Relaxed structures: Mg3La4

In Mg3La4, one Mg atom in 12 was replaced by Al, Cd or Sn. All runs used one cell of 28 atoms, in which the atoms and the lattice relaxed.

Mg3La4 (Cmmm), relaxed in r2SCAN:
{"group": "Cmmm", "cell": {"a": 6.165, "b": 10.737, "c": 6.777}, "sites": [["La", "4i", 0, 0.3337, 0], ["La", "4k", 0, 0, 0.2308], ["Mg", "2c", 0, 0.5, 0.5], ["Mg", "4f", 0.25, 0.25, 0.5]]}

Mg3La4 (Cmmm), relaxed in PBEsol:
{"group": "Cmmm", "cell": {"a": 6.08, "b": 10.56, "c": 6.56}, "sites": [["La", "4i", 0, 0.3335, 0], ["La", "4k", 0, 0, 0.2253], ["Mg", "2c", 0, 0.5, 0.5], ["Mg", "4f", 0.25, 0.25, 0.5]]}

Mg3La4 (Cmmm), relaxed in HSE06:
{"group": "Cmmm", "cell": {"a": 6.188, "b": 10.737, "c": 6.909}, "sites": [["La", "4i", 0, 0.3325, 0], ["La", "4k", 0, 0, 0.2485], ["Mg", "2c", 0, 0.5, 0.5], ["Mg", "4f", 0.25, 0.25, 0.5]]}

Al substituting for Mg in Mg3La4 (Cmmm), 1 in 12, relaxed in r2SCAN:
{"group": "Fmmm", "cell": {"a": 12.335, "b": 13.488, "c": 21.269}, "sites": [["Al", "4a", 0, 0, 0], ["La", "16j", 0.25, 0.25, 0.1647], ["La", "16m", 0, 0.1388, 0.2519], ["La", "16m", 0, 0.2448, 0.0797], ["La", "16o", 0.2449, 0.1181, 0], ["Mg", "4b", 0, 0, 0.5], ["Mg", "8d", 0.25, 0, 0.25], ["Mg", "16n", 0.1209, 0, 0.1248], ["Mg", "16n", 0.1244, 0, 0.3746]]}

Al substituting for Mg in Mg3La4 (Cmmm), 1 in 12, relaxed in PBEsol:
{"group": "Fmmm", "cell": {"a": 12.169, "b": 13.123, "c": 20.91}, "sites": [["Al", "4a", 0, 0, 0], ["La", "16j", 0.25, 0.25, 0.1648], ["La", "16m", 0, 0.1395, 0.2521], ["La", "16m", 0, 0.245, 0.0798], ["La", "16o", 0.2442, 0.119, 0], ["Mg", "4b", 0, 0, 0.5], ["Mg", "8d", 0.25, 0, 0.25], ["Mg", "16n", 0.1211, 0, 0.1252], ["Mg", "16n", 0.1246, 0, 0.3746]]}

Al substituting for Mg in Mg3La4 (Cmmm), 1 in 12, relaxed in HSE06:
{"group": "Fmmm", "cell": {"a": 12.371, "b": 13.589, "c": 21.334}, "sites": [["Al", "4a", 0, 0, 0], ["La", "16j", 0.25, 0.25, 0.1646], ["La", "16m", 0, 0.1389, 0.2529], ["La", "16m", 0, 0.2437, 0.0796], ["La", "16o", 0.2447, 0.1162, 0], ["Mg", "4b", 0, 0, 0.5], ["Mg", "8d", 0.25, 0, 0.25], ["Mg", "16n", 0.1208, 0, 0.1248], ["Mg", "16n", 0.1246, 0, 0.375]]}

Cd substituting for Mg in Mg3La4 (Cmmm), 1 in 12, relaxed in r2SCAN:
{"group": "Fmmm", "cell": {"a": 12.314, "b": 13.556, "c": 21.35}, "sites": [["Cd", "4a", 0, 0, 0], ["La", "16j", 0.25, 0.25, 0.1639], ["La", "16m", 0, 0.1388, 0.2507], ["La", "16m", 0, 0.2486, 0.0814], ["La", "16o", 0.2473, 0.1218, 0], ["Mg", "4b", 0, 0, 0.5], ["Mg", "8d", 0.25, 0, 0.25], ["Mg", "16n", 0.1221, 0, 0.1252], ["Mg", "16n", 0.1244, 0, 0.3742]]}

Cd substituting for Mg in Mg3La4 (Cmmm), 1 in 12, relaxed in PBEsol:
{"group": "Fmmm", "cell": {"a": 12.143, "b": 13.081, "c": 21.053}, "sites": [["Cd", "4a", 0, 0, 0], ["La", "16j", 0.25, 0.25, 0.1668], ["La", "16m", 0, 0.1373, 0.2519], ["La", "16m", 0, 0.2477, 0.0827], ["La", "16o", 0.2472, 0.1362, 0], ["Mg", "4b", 0, 0, 0.5], ["Mg", "8d", 0.25, 0, 0.25], ["Mg", "16n", 0.1231, 0, 0.1239], ["Mg", "16n", 0.1259, 0, 0.3757]]}

Cd substituting for Mg in Mg3La4 (Cmmm), 1 in 12, relaxed in HSE06:
{"group": "Fmmm", "cell": {"a": 12.353, "b": 13.667, "c": 21.407}, "sites": [["Cd", "4a", 0, 0, 0], ["La", "16j", 0.25, 0.25, 0.1635], ["La", "16m", 0, 0.139, 0.2506], ["La", "16m", 0, 0.2481, 0.0814], ["La", "16o", 0.2484, 0.1201, 0], ["Mg", "4b", 0, 0, 0.5], ["Mg", "8d", 0.25, 0, 0.25], ["Mg", "16n", 0.1222, 0, 0.1252], ["Mg", "16n", 0.1243, 0, 0.374]]}

Sn substituting for Mg in Mg3La4 (Cmmm), 1 in 12, relaxed in r2SCAN:
{"group": "Fmmm", "cell": {"a": 12.373, "b": 13.458, "c": 21.393}, "sites": [["La", "16j", 0.25, 0.25, 0.1637], ["La", "16m", 0, 0.138, 0.2522], ["La", "16m", 0, 0.2439, 0.0801], ["La", "16o", 0.2481, 0.1189, 0], ["Mg", "4b", 0, 0, 0.5], ["Mg", "8d", 0.25, 0, 0.25], ["Mg", "16n", 0.1226, 0, 0.1266], ["Mg", "16n", 0.1243, 0, 0.3748], ["Sn", "4a", 0, 0, 0]]}

Sn substituting for Mg in Mg3La4 (Cmmm), 1 in 12, relaxed in PBEsol:
{"group": "Fmmm", "cell": {"a": 12.208, "b": 13.095, "c": 21.027}, "sites": [["La", "16j", 0.25, 0.25, 0.1635], ["La", "16m", 0, 0.139, 0.2516], ["La", "16m", 0, 0.2442, 0.0805], ["La", "16o", 0.2477, 0.1198, 0], ["Mg", "4b", 0, 0, 0.5], ["Mg", "8d", 0.25, 0, 0.25], ["Mg", "16n", 0.1228, 0, 0.1267], ["Mg", "16n", 0.1241, 0, 0.3745], ["Sn", "4a", 0, 0, 0]]}

Sn substituting for Mg in Mg3La4 (Cmmm), 1 in 12, relaxed in HSE06:
{"group": "Fmmm", "cell": {"a": 12.407, "b": 13.551, "c": 21.462}, "sites": [["La", "16j", 0.25, 0.25, 0.1638], ["La", "16m", 0, 0.138, 0.2533], ["La", "16m", 0, 0.2422, 0.0797], ["La", "16o", 0.2476, 0.1173, 0], ["Mg", "4b", 0, 0, 0.5], ["Mg", "8d", 0.25, 0, 0.25], ["Mg", "16n", 0.1224, 0, 0.1266], ["Mg", "16n", 0.1245, 0, 0.3752], ["Sn", "4a", 0, 0, 0]]}
